Trigonal MnRu3 from first principles

MnRu3 was modelled from MnFe3 (R-3m; itself made from Fe by substitution) by replacing Fe by Ru.

PBEsol: plane-wave DFT (VASP), gave the structure
PET-OMat-S: machine-learned potential, relaxed for itself
r2SCAN: meta-GGA DFT (VASP), at the PBEsol geometry

Computing times, on virtual CPUs of a shared server
Method | k-points | One run
PBEsol (VASP) | 17×17×17 | 2.5 min on 8 CPUs
r2SCAN (VASP) | 17×17×17 | 7.4 min on 6 CPUs
PET-OMat-S | n/a | under 1 s on 1 CPU
One run is the wall time to compute the 4-atom cell from scratch, at fixed geometry with those k-points, plus any analysis of its bands, orbitals and charges, which differs between methods.

A machine-learned potential finds that this structure, once disturbed, distorts and gains at least 386 meV per atom. The density of states is a broadened average over interpolated bands, and can be 20% or more from the value at the Fermi level itself. The formation energy's elemental references include antiferromagnetic fcc Mn. The Fermi velocity is from interpolated bands, which at times puts it 10 to 20% too low. Bulk MnRu3 was computed with parallel spins. At its relaxed geometry under PBEsol, the lower of two antiparallel starts ends about 80 meV per magnetic atom lower, so the moment, gap and stability given are not the ground state's.

Trigonal, R-3m (No. 166, hexagonal axes), with a = 8.425 Å, c = 2.628 Å
Mn 3b (0, 0, 1/2)
Ru 9d (0, 1/2, 1/2)

At 0 K, PET-OMat-S finds it unstable against strain. In PBEsol it is unstable against its elements.

Property | PBEsol | PET-OMat-S | r2SCAN
Formation energy (eV/atom) | 0.464 | 0.389 | n/a
Spin moment per atom (μB) | 0.97 | n/a | 1.49
Volume per atom (Å³) | 13.46 | 14.03 | n/a
Density of states at E_F (states/eV per atom) | 1.84 | n/a | 1.05
Mean Fermi velocity (10⁵ m/s) | 2.7 | n/a | 4.3

It has no band gap in PBEsol, and the states at the Fermi level are mainly Ru d.